Relaxed structures: CdHg2Zn2S5

Films of CdHg2Zn2S5 with (11-20) faces were cut to different thicknesses. Each has the bulk's composition, and bare surfaces. Indices refer to the conventional cell of the ordered crystal (R3m). The in-plane lattice was held at the bulk's, and all atoms relaxed.

The (11-20) surface of CdHg2Zn2S5 (R3m), 4.0 Å film, relaxed in HSE06:
20
Lattice="16.8072 -0.0134 0 -0.9604 6.9122 0 0 0 14.9892" pbc="T T F"
S 5.479 1.938 6.225
S 1.821 3.597 6.195
S 14.885 5.487 6.321
S 9.259 0.37 6.542
S 12.134 2.834 6.535
Cd 16.3 3.592 7.012
Hg 3.206 1.721 7.176
Zn 10.015 2.404 7.21
Zn 12.874 4.884 7.17
Hg 6.908 0.169 7.266
Hg 6.428 3.625 7.724
Zn 13.354 1.428 7.82
Hg 2.726 5.177 7.813
Zn 9.535 5.86 7.78
Cd 16.78 0.136 7.977
S 8.779 3.826 8.448
S 11.654 6.29 8.454
S 15.365 2.031 8.668
S 2.301 0.141 8.794
S 4.999 5.394 8.764

The (11-20) surface of CdHg2Zn2S5 (R3m), 4.0 Å film, relaxed in PBEsol:
20
Lattice="16.6901 0 0 -0.9482 6.8247 0 0 0 14.9892" pbc="T T F"
S 5.434 1.909 6.213
S 1.794 3.541 6.181
S 14.775 5.419 6.301
S 9.203 0.399 6.533
S 12.052 2.814 6.536
Cd 16.189 3.554 7.046
Hg 3.186 1.687 7.191
Zn 9.957 2.404 7.232
Zn 12.79 4.842 7.176
Hg 6.873 0.161 7.281
Hg 6.399 3.574 7.708
Zn 13.265 1.43 7.814
Hg 2.712 5.099 7.798
Zn 9.483 5.816 7.757
Cd 16.663 0.142 7.944
S 8.729 3.812 8.457
S 11.578 6.226 8.454
S 15.25 2.006 8.688
S 2.268 0.129 8.808
S 4.96 5.322 8.777

The (11-20) surface of CdHg2Zn2S5 (R3m), 4.0 Å film, relaxed in r2SCAN:
20
Lattice="16.851 0.0063 0 -0.9548 6.8721 0 0 0 14.9892" pbc="T T F"
S 5.481 1.936 6.205
S 1.808 3.514 6.177
S 14.908 5.484 6.307
S 9.291 0.424 6.549
S 12.164 2.852 6.557
Cd 16.34 3.602 7.022
Hg 3.245 1.636 7.215
Zn 10.056 2.439 7.23
Zn 12.916 4.892 7.169
Hg 6.944 0.174 7.286
Hg 6.466 3.61 7.703
Zn 13.394 1.456 7.82
Hg 2.768 5.072 7.774
Zn 9.579 5.875 7.759
Cd 16.818 0.166 7.967
S 8.814 3.86 8.44
S 11.686 6.288 8.432
S 15.386 2.048 8.682
S 2.285 0.078 8.812
S 5.004 5.372 8.784

The (11-20) surface of CdHg2Zn2S5 (R3m), 6.0 Å film, relaxed in HSE06:
30
Lattice="16.8072 -0.0134 0 -0.9604 6.9122 0 0 0 16.9784" pbc="T T F"
S 5.609 2.095 6.234
S 1.893 3.89 6.226
S 14.828 5.647 6.314
S 9.461 0.043 6.519
S 12.212 2.729 6.508
Cd -0.51 3.722 6.691
Hg 7.041 0.201 6.794
Hg 3.221 1.869 6.775
Zn 12.799 4.878 6.944
Zn 10.068 2.199 6.975
S 2.234 0.303 8.489
Zn 13.083 1.771 8.489
S 15.414 2.168 8.489
Hg 6.222 3.198 8.489
S 8.869 3.521 8.489
Hg 2.499 4.929 8.489
S 5.061 5.461 8.489
Zn 9.298 5.909 8.489
S 11.677 6.246 8.489
Cd 15.508 6.784 8.489
Zn 10.068 2.199 10.004
Zn 12.799 4.878 10.034
Hg 7.041 0.201 10.185
Hg 3.221 1.869 10.203
Cd -0.51 3.722 10.287
S 9.461 0.043 10.459
S 12.212 2.729 10.471
S 5.609 2.095 10.745
S 14.828 5.647 10.664
S 1.893 3.89 10.752

The (11-20) surface of CdHg2Zn2S5 (R3m), 6.0 Å film, relaxed in PBEsol:
30
Lattice="16.6901 0 0 -0.9482 6.8247 0 0 0 16.9784" pbc="T T F"
S 5.571 2.097 6.229
S 1.876 3.855 6.216
S 14.714 5.589 6.319
S 9.411 0.049 6.533
S 12.134 2.693 6.517
Cd -0.496 3.683 6.744
Hg 7.003 0.227 6.843
Hg 3.21 1.854 6.821
Zn 10.016 2.174 7.031
Zn 12.724 4.81 6.996
S 2.195 0.286 8.489
Zn 12.977 1.758 8.489
S 15.287 2.132 8.489
Hg 6.19 3.148 8.489
S 8.808 3.506 8.489
Hg 2.465 4.833 8.489
S 5.008 5.392 8.489
Zn 9.244 5.857 8.489
S 11.594 6.185 8.489
Cd 15.395 6.683 8.489
Zn 10.016 2.174 9.948
Zn 12.724 4.81 9.983
Hg 7.003 0.227 10.135
Hg 3.21 1.854 10.157
Cd -0.496 3.683 10.234
S 9.411 0.049 10.446
S 12.134 2.693 10.462
S 5.571 2.097 10.75
S 14.714 5.589 10.66
S 1.876 3.855 10.762

The (11-20) surface of CdHg2Zn2S5 (R3m), 6.0 Å film, relaxed in r2SCAN:
30
Lattice="16.851 0.0063 0 -0.9548 6.8721 0 0 0 16.9784" pbc="T T F"
S 5.628 2.12 6.214
S 1.893 3.864 6.203
S 14.847 5.627 6.31
S 9.512 0.055 6.532
S 12.245 2.723 6.518
Cd -0.505 3.7 6.704
Hg 7.091 0.248 6.812
Hg 3.254 1.844 6.798
Zn 10.118 2.195 7.01
Zn 12.844 4.852 6.973
S 2.205 0.291 8.489
Zn 13.112 1.771 8.489
S 15.429 2.168 8.489
Hg 6.224 3.211 8.489
S 8.904 3.519 8.489
Hg 2.477 4.849 8.489
S 5.047 5.469 8.489
Zn 9.348 5.883 8.489
S 11.715 6.224 8.489
Cd 15.533 6.748 8.489
Zn 10.118 2.195 9.968
Zn 12.844 4.852 10.006
Hg 7.091 0.248 10.167
Hg 3.254 1.844 10.181
Cd -0.505 3.7 10.275
S 9.512 0.055 10.447
S 12.245 2.723 10.461
S 14.847 5.627 10.669
S 5.628 2.12 10.764
S 1.893 3.864 10.775

The (11-20) surface of CdHg2Zn2S5 (R3m), 8.0 Å film, relaxed in HSE06:
40
Lattice="16.8072 -0.0134 0 -0.9604 6.9122 0 0 0 18.9676" pbc="T T F"
S 5.575 2.018 6.128
S 1.869 3.734 6.073
S 14.836 5.583 6.261
S 12.208 2.782 6.544
S 9.443 0.156 6.574
Cd -0.502 3.679 6.752
Hg 3.234 1.808 6.916
Hg 7.026 0.214 6.965
Zn 10.091 2.275 7.115
Zn 12.836 4.9 7.077
Hg 2.615 5.076 8.019
Hg 6.332 3.338 8.113
Cd 15.652 6.808 8.282
Zn 13.111 1.743 8.416
Zn 9.326 5.974 8.439
S 15.429 2.117 8.509
S 8.874 3.613 8.541
S 2.311 0.277 8.601
S 5.075 5.465 8.573
S 11.692 6.269 8.563
S 9.354 0.157 10.426
S 5.555 2.009 10.394
S 12.172 2.813 10.405
S 1.831 3.734 10.367
Zn 9.807 2.518 10.529
S 14.949 5.573 10.458
Zn 12.63 5.199 10.551
Cd 16.132 3.352 10.686
Hg 3.095 1.62 10.949
Hg 5.852 6.794 10.854
Zn 13.317 1.444 11.891
Zn 9.61 5.731 11.853
Hg 6.546 3.67 12.002
Hg 2.754 5.264 12.052
Cd -0.022 0.223 12.216
S 8.962 3.612 12.393
S 11.728 6.238 12.424
S 15.316 2.127 12.707
S 5.095 5.474 12.84
S 2.349 0.277 12.894

The (11-20) surface of CdHg2Zn2S5 (R3m), 8.0 Å film, relaxed in PBEsol:
40
Lattice="16.6901 0 0 -0.9482 6.8247 0 0 0 18.9676" pbc="T T F"
S 5.533 2.012 6.136
S 1.844 3.697 6.081
S 14.722 5.527 6.275
S 9.392 0.161 6.607
S 12.135 2.749 6.572
Cd -0.49 3.646 6.822
Hg 6.988 0.242 7.019
Hg 3.223 1.804 6.962
Zn 12.762 4.839 7.133
Zn 10.046 2.247 7.179
Hg 2.589 4.988 8.052
Hg 6.301 3.27 8.154
Cd 15.545 6.721 8.288
Zn 13.01 1.734 8.445
S 15.306 2.09 8.532
Zn 9.27 5.917 8.466
S 2.28 0.279 8.63
S 8.823 3.586 8.557
S 5.036 5.397 8.592
S 11.608 6.205 8.574
S 1.806 3.692 10.337
S 9.297 0.174 10.411
S 5.51 1.984 10.376
S 12.083 2.793 10.393
S 14.832 5.502 10.435
Zn 9.744 2.505 10.502
Zn 12.535 5.146 10.523
Cd 16.019 3.309 10.679
Hg 5.827 6.682 10.814
Hg 3.063 1.576 10.916
Zn 13.236 1.427 11.835
Zn 9.572 5.66 11.789
Hg 6.514 3.655 11.948
Hg 2.749 5.216 12.005
Cd -0.016 0.233 12.146
S 8.918 3.573 12.361
S 11.661 6.161 12.395
S 15.196 2.114 12.692
S 5.059 5.424 12.832
S 2.318 0.285 12.887

The (11-20) surface of CdHg2Zn2S5 (R3m), 8.0 Å film, relaxed in r2SCAN:
40
Lattice="16.851 0.0063 0 -0.9548 6.8721 0 0 0 18.9676" pbc="T T F"
S 1.862 3.669 6.047
S 5.58 2.023 6.113
S 14.858 5.56 6.26
S 9.479 0.182 6.603
S 12.242 2.781 6.569
Cd -0.496 3.656 6.779
Hg 7.059 0.252 7.021
Hg 3.269 1.769 6.982
Zn 12.884 4.881 7.107
Zn 10.141 2.28 7.154
Hg 2.636 5.036 7.953
Hg 6.371 3.375 8.068
Cd 15.696 6.775 8.276
Zn 13.141 1.748 8.432
S 15.446 2.111 8.521
S 8.914 3.622 8.546
Zn 9.373 5.965 8.452
S 2.298 0.247 8.643
S 5.07 5.458 8.608
S 11.725 6.25 8.564
S 1.821 3.683 10.325
S 9.392 0.186 10.422
S 5.547 2.022 10.36
S 12.203 2.814 10.404
S 14.969 5.547 10.447
Zn 9.85 2.529 10.516
Zn 12.664 5.184 10.535
Cd 16.174 3.339 10.691
Hg 5.893 6.811 10.9
Hg 3.114 1.599 11.015
Zn 9.663 5.716 11.813
Zn 13.361 1.445 11.861
Hg 6.582 3.688 11.947
Hg 2.792 5.205 11.985
Cd -0.019 0.22 12.188
S 9.001 3.618 12.365
S 11.764 6.217 12.399
S 15.335 2.124 12.708
S 2.339 0.233 12.921
S 5.103 5.459 12.855
